Computed properties of GaAl5P3Bi3 (Pmm2)

This crystal was built from GaAl5P3Sb3 (Pmm2; itself made from AlSb by substitution) by replacing Sb by Bi.

Method
We optimised the atoms and lattice with plane-wave r2SCAN in VASP, keeping the symmetry. For comparison we relaxed it with PBEsol (VASP).

Computing times, on virtual CPUs of a shared Intel Xeon server
Method | k-points | One run
r2SCAN (VASP) | 6×2×4 | 3.6 min on 2 CPUs
PBEsol (VASP) | 6×2×4 | 3 min on 1 CPU
mTASK (VASP) | 6×2×4 | 5.6 min on 1 CPU
SCAN0 (VASP) | 3×1×3 | 4.4 min on 2 CPUs
One run is the wall time to compute the 12-atom cell from scratch, at fixed geometry with those k-points, plus any analysis of its bands, orbitals and charges, which differs between methods.

The formation energy's elemental references include orthorhombic P. The thermal expansion is from quasi-harmonic theory to first order, for the perfect crystal. Against 74 measured crystals, r2SCAN's mean coefficient was typically 10% off, and one time in ten 30% or more. PBEsol's was no worse, at 9% and 21%. The phonons were computed in supercells, with k-meshes of their own. The heat capacity is that of harmonic phonons and any free electrons at the static lattice, with the work of expansion. Against 65 measured crystals, the heat capacity in r2SCAN or PBEsol was typically 1.5% off, and one time in ten 5% or more.

Properties
Property | Method and value
Formation energy (eV/atom) | r2SCAN gives −0.280, PBEsol gives −0.160
Volume per atom (Å³) | r2SCAN gives 25.54, PBEsol gives 25.37
Mean linear thermal expansion coefficient at 300 K (10⁻⁶/K) | r2SCAN gives 4.21, PBEsol gives 2.27
Heat capacity at constant pressure at 300 K (J/(K·mol of atoms)) | r2SCAN gives 22.3, PBEsol gives 22.3

It has no band gap in r2SCAN. mTASK in the program VASP disagrees on the band gap, giving 0.41 eV. mBJ in the program VASP has no result, as it failed a test of convergence.

Stability
At 0 K, r2SCAN finds no imaginary vibration at the zone centre.

Structure
{"space_group": "Pmm2 (No. 25)", "abc_angstrom": [4.161, 12.681, 5.81], "angles": [90, 90, 90], "sites": [["Al", "2g", 0, 0.1408, 0.0281], ["Al", "1c", 0.5, 0, 0.524], ["Al", "2h", 0.5, 0.3045, 0.4652], ["P", "1a", 0, 0, 0.7541], ["P", "2h", 0.5, 0.1439, 0.2517], ["Ga", "1b", 0, 0.5, 0.9712], ["Bi", "2g", 0, 0.3136, 0.7523], ["Bi", "1d", 0.5, 0.5, 0.2561]]}